Relaxed structures: Ca2SiS4

In Ca2SiS4, a fraction x of the S atoms was replaced by Se. Every composition used one cell of 14 atoms with 8 of these sites, and the atoms and the lattice relaxed.

Ca2SiS4 (Ama2), relaxed in r2SCAN (our DFT code):
{"group": "Ama2", "cell": {"a": 9.448, "b": 9.845, "c": 6.836}, "sites": [["Ca", "4a", 0, 0, 0], ["Ca", "4b", 0.25, 0.1885, 0.445], ["S", "4b", 0.25, 0.0787, 0.8093], ["S", "4b", 0.25, 0.4268, 0.7432], ["S", "8c", 0.0671, 0.2739, 0.1395], ["Si", "4b", 0.25, 0.2695, 0.9593]]}

Ca2SiS4 (Ama2), relaxed in LDA (SIESTA):
{"group": "Ama2", "cell": {"a": 9.23, "b": 9.557, "c": 6.707}, "sites": [["Ca", "4a", 0, 0, 0.0004], ["Ca", "4b", 0.25, 0.1932, 0.4455], ["S", "4b", 0.25, 0.0745, 0.8061], ["S", "4b", 0.25, 0.4323, 0.7361], ["S", "8c", 0.061, 0.2782, 0.1437], ["Si", "4b", 0.25, 0.2719, 0.9601]]}

Ca4Si2SeS7 (Pm), relaxed in PBEsol (our DFT code):
{"group": "Pm", "cell": {"a": 5.971, "b": 9.333, "c": 5.979, "beta": 110.0}, "sites": [["Ca", "1a", 0.2573, 0, 0.6356], ["Ca", "1b", 0.6358, 0.5, 0.2377], ["Ca", "2c", 0.013, 0.2455, 0.0143], ["S", "1a", 0.3196, 0, 0.1728], ["S", "1a", 0.733, 0, 0.8827], ["S", "1b", 0.1714, 0.5, 0.3143], ["S", "2c", 0.4062, 0.3132, 0.8642], ["S", "2c", 0.8697, 0.1848, 0.4127], ["Se", "1b", 0.8576, 0.5, 0.7316], ["Si", "1a", 0.6944, 0, 0.2267], ["Si", "1b", 0.2245, 0.5, 0.6876]]}

Ca2SiSe2S2 (Cc), relaxed in PBEsol (our DFT code):
{"group": "Cc", "cell": {"a": 6.86, "b": 9.992, "c": 9.659, "beta": 91.37}, "sites": [["Ca", "4a", 0.4496, 0.1903, 0.7618], ["Ca", "4a", 0.4831, 0.4948, 0.4987], ["S", "4a", 0.1476, 0.2721, 0.9317], ["S", "4a", 0.311, 0.4184, 0.2449], ["Se", "4a", 0.1496, 0.2775, 0.5595], ["Se", "4a", 0.231, 0.0679, 0.2514], ["Si", "4a", 0.464, 0.231, 0.2521]]}

Ca2SiSe2S2 (Cc), relaxed in LDA (SIESTA):
{"group": "Cc", "cell": {"a": 6.815, "b": 9.862, "c": 9.544, "beta": 91.34}, "sites": [["Ca", "4a", 0.4493, 0.1926, 0.7597], ["Ca", "4a", 0.4835, 0.496, 0.4983], ["S", "4a", 0.15, 0.2743, 0.9353], ["S", "4a", 0.3087, 0.4195, 0.2449], ["Se", "4a", 0.1508, 0.2804, 0.557], ["Se", "4a", 0.229, 0.0643, 0.2514], ["Si", "4a", 0.4644, 0.2297, 0.2533]]}

Ca4Si2Se7S (Pm), relaxed in PBEsol (our DFT code):
{"group": "Pm", "cell": {"a": 6.111, "b": 9.782, "c": 6.153, "beta": 110.48}, "sites": [["Ca", "1a", 0.264, 0, 0.6409], ["Ca", "1b", 0.6404, 0.5, 0.2469], ["Ca", "2c", 0.9885, 0.2455, 0.9922], ["S", "1a", 0.7304, 0, 0.8997], ["Se", "1a", 0.2976, 0, 0.1638], ["Se", "1b", 0.1653, 0.5, 0.295], ["Se", "1b", 0.8781, 0.5, 0.73], ["Se", "2c", 0.4263, 0.3088, 0.8671], ["Se", "2c", 0.8701, 0.1891, 0.4292], ["Si", "1a", 0.6907, 0, 0.2328], ["Si", "1b", 0.2351, 0.5, 0.6852]]}

Ca2SiSe4 (Ama2), relaxed in PBEsol (our DFT code):
{"group": "Ama2", "cell": {"a": 9.817, "b": 10.122, "c": 7.066}, "sites": [["Ca", "4a", 0, 0, 0.0022], ["Ca", "4b", 0.25, 0.1956, 0.4436], ["Se", "4b", 0.25, 0.072, 0.8034], ["Se", "4b", 0.25, 0.4327, 0.7347], ["Se", "8c", 0.0601, 0.2767, 0.1456], ["Si", "4b", 0.25, 0.2705, 0.9607]]}

Ca2SiSe4 (Ama2), relaxed in LDA (SIESTA):
{"group": "Ama2", "cell": {"a": 9.722, "b": 9.998, "c": 7.025}, "sites": [["Ca", "4a", 0, 0, 0.002], ["Ca", "4b", 0.25, 0.1972, 0.4435], ["Se", "4b", 0.25, 0.0702, 0.8007], ["Se", "4b", 0.25, 0.436, 0.7333], ["Se", "8c", 0.0573, 0.2778, 0.1475], ["Si", "4b", 0.25, 0.2715, 0.9611]]}
